Trigonal W2Re2S5Se3 from first principles

This crystal was built from W2Mo2S5Se3 (P3m1; itself made from MoS2 by substitution) by replacing Mo by Re.

Method
PBE+D3(BJ): plane-wave DFT (GPAW), gave the structure

Computing times, on virtual CPUs of a shared server
Method | k-points | One run
PBE+D3(BJ) (GPAW) | 12×12×1 | 3.6 min on 8 CPUs
One run is the wall time to compute the 12-atom cell from scratch, at fixed geometry with those k-points, plus any analysis of its bands, orbitals and charges, which differs between methods.

A machine-learned potential finds that this structure, once disturbed, distorts and gains at least 34 meV per atom. The density of states is a broadened average over interpolated bands, and can be 20% or more from the value at the Fermi level itself. The formation energy's elemental references include the S8 molecule. The spins were started parallel, and another order may lie lower.

Structure
The crystal is trigonal (P3m1). Its primitive cell in extended XYZ format, in Å:
12
Lattice="1.615 2.7973 0 -3.23 0 0 0 0 24.2285" pbc="T T T"
S 0 1.865 4.389
S 0 0 10.574
S 0 1.865 1.392
S 0 0 19.858
S 0 0 22.854
Se 0 0 7.323
Se 0 1.865 16.936
Se 0 1.865 13.528
Re 0 0 2.902
Re 0 1.865 21.345
W 0 1.865 9.038
W 0 0 15.233

Properties
Formation energy (eV/atom): PBE+D3(BJ) gives −0.521
Spin moment per atom (μB): PBE+D3(BJ) gives 0.07
Volume per atom (Å³): PBE+D3(BJ) gives 18.24
Density of states within 0.4 eV of E_F (states/eV per atom): PBE+D3(BJ) gives 0.42

It has no band gap in PBE+D3(BJ), and the states at the Fermi level are mainly Re d.